Relaxed structures: Ti2W2CN

In Ti2W2CN, every Ti atom was replaced by V, Nb or Ru. Each began in the structure of Ti2W2CN, and the atoms and the lattice relaxed within its symmetry.

V2W2CN (I-4m2), relaxed in PBEsol:
{"group": "I-4m2", "cell": {"a": 4.173, "c": 7.723}, "sites": [["C", "2c", 0, 0.5, 0.25], ["N", "2a", 0, 0, 0], ["V", "4f", 0, 0.5, 0.5113], ["W", "4e", 0, 0, 0.2629]]}

Nb2W2CN (I-4m2), relaxed in PBEsol:
{"group": "I-4m2", "cell": {"a": 4.314, "c": 8.108}, "sites": [["C", "2c", 0, 0.5, 0.25], ["N", "2a", 0, 0, 0], ["Nb", "4f", 0, 0.5, 0.5153], ["W", "4e", 0, 0, 0.2592]]}

Ru2W2CN (I-4m2), unstable to distortion according to a learned potential, relaxed in PBEsol:
{"group": "I-4m2", "cell": {"a": 4.2, "c": 8.003}, "sites": [["C", "2c", 0, 0.5, 0.25], ["N", "2a", 0, 0, 0], ["Ru", "4f", 0, 0.5, 0.5136], ["W", "4e", 0, 0, 0.2475]]}

V2W2CN (I-4m2), held on the lattice of Ti2W2CN, relaxed in r2SCAN:
{"group": "I-4m2", "cell": {"a": 4.227, "c": 8.343}, "sites": [["C", "2c", 0, 0.5, 0.25], ["N", "2a", 0, 0, 0], ["V", "4f", 0, 0.5, 0.0001], ["W", "4e", 0, 0, 0.2436]]}

V2W2CN (I-4m2), held on the lattice of Ti2W2CN, relaxed in PBEsol:
{"group": "I-4m2", "cell": {"a": 4.2, "c": 8.34}, "sites": [["C", "2c", 0, 0.5, 0.25], ["N", "2a", 0, 0, 0], ["V", "4f", 0, 0.5, 0.0029], ["W", "4e", 0, 0, 0.2425]]}
